Hexagonal V2In2C from first principles

V2In2C was modelled from Mo2Ga2C (P63/mmc) by replacing Ga by In, then replacing Mo by V.

VASP relaxed the cell in PBEsol, with PBE PAW potentials (C, V_sv, In_d), a 520 eV cutoff, Gaussian smearing of 0.1 eV. A copy was also relaxed with the machine-learned potential PET-OMat-S.

Computing times, on virtual CPUs of a shared Intel Xeon server
Method | k-points | One run
PBEsol (VASP) | 12×12×2 | not given
r2SCAN (VASP) | 12×12×2 | not given
PET-OMat-S | n/a | under 1 s on 1 CPU
PBEsol+DMFT (w2dynamics) | 14×14×2 | 12 min on 8 CPUs
One run is the wall time to compute the 10-atom cell from scratch, at fixed geometry with those k-points, plus any analysis of its bands, orbitals and charges, which differs between methods. DMFT's k-points and times are for primitive cells, which can have fewer atoms, and one run covers its bands and all the iterations of its loop.

The formation energy's elemental references include diamond-cubic C. The density of states is a broadened average over interpolated bands, and can be 20% or more from the value at the Fermi level itself.

The crystal is hexagonal (P63/mmc). Its primitive cell in POSCAR format:
V2In2C
1.0
-3.0522 0 0
1.5261 -2.6433 0
0 0 18.8001
C In V
2 4 4
Direct
0 0 0
0 0 0.5
0.3333 0.6667 0.675
0.6667 0.3333 0.325
0.6667 0.3333 0.175
0.3333 0.6667 0.825
0.3333 0.6667 0.0539
0.6667 0.3333 0.9461
0.6667 0.3333 0.5539
0.3333 0.6667 0.4461

Method | Formation energy (eV/atom) | Volume per atom (Å³) | Bulk modulus (GPa) | Density of states at E_F (states/eV per atom)
PBEsol | −0.315 | 15.17 | n/a | 0.60
PET-OMat-S | −0.276 | 15.79 | 109 | n/a

It has no band gap in PBEsol, and the states at the Fermi level are mainly V d. Dynamical mean-field theory (PBEsol+DMFT in w2dynamics; U = 4.9 eV and J = 0.64 eV on V d) describes the paramagnet at 600 K. Such results depend on U and J. The paramagnet is a Fermi liquid. It has a mass enhancement of 1.2 and no large unscreened d moment.

At 0 K, PET-OMat-S finds no imaginary vibration in a supercell of 40 atoms.